Crystal record: Y2Si (I4/mcm)

This crystal was built from Y2Ga (I4/mcm) by replacing Ga by Si.

Method
r2SCAN: meta-GGA DFT (our DFT code), gave the structure
PBEsol: plane-wave DFT (our DFT code), relaxed for itself

Computing times, on virtual CPUs of a shared AMD EPYC server
Method | k-points | One run
r2SCAN (our DFT code) | 7×7×7 | 31 s on 1 CPU
PBEsol (our DFT code) | 7×7×7 | 21 s on 1 CPU
TM (VASP) | 7×7×7 | not given
r2SCAN+rVV10+SOC (our DFT code) | 7×7×7 | 48 s on 1 CPU
HSE06 (our DFT code) | 6×6×6 | 60 s on 4 CPUs
One run is the wall time to compute the 6-atom cell from scratch, at fixed geometry with those k-points, plus any analysis of its bands, orbitals and charges, which differs between methods.

A machine-learned potential finds that this structure, once disturbed, distorts and gains at least 13 meV per atom. The plasma energy is the unscreened one, from the bands' slopes on the Fermi surface, which was sampled on a fine grid of its own, and not on the k-mesh. It is not the plasmon's energy, which is shifted by transitions between bands. Among metals that have been measured, Drude fits to optical data mostly come within 10% of such values for simple and noble metals. They are up to about 40% lower for transition metals and their compounds, and lower still for strongly correlated ones. The mean over directions is a root mean square. The product ρλ of resistivity and mean free path follows from the Fermi surface alone, which was sampled on a fine grid of its own, and not on the k-mesh. It assumes one mean free path λ for all electrons, and gives neither ρ nor λ by itself. The smaller it is, the less resistivity a thin film's or wire's surfaces add. As a guide to real films it is rough: among metals that have been measured, fits to resistivity against thickness match it for some, and are larger for most, at times tenfold. The mean over directions is a harmonic one.

Properties
Formation energy (eV/atom): r2SCAN gives −0.565, PBEsol gives −0.562
Volume per atom (Å³): r2SCAN gives 25.76, PBEsol gives 24.58
Drude plasma energy (mean over directions), in eV: r2SCAN gives 3.37, PBEsol gives 3.17
Resistivity times mean free path, ρλ (mean over directions), in 10⁻¹⁶ Ω m²: r2SCAN gives 15.3, PBEsol gives 15.2

It has no band gap in r2SCAN, and the states at the Fermi level are mainly Y d. It has none in HSE06 either.

Stability
At 0 K, PBEsol finds it unstable, with imaginary vibration at the zone centre (down to 123i cm⁻¹).

Structure
Tetragonal, I4/mcm (No. 140), with a = 7.094 Å, c = 6.142 Å
Si 4a (0, 0, 1/4)
Y 8h (0.327, 0.173, 0)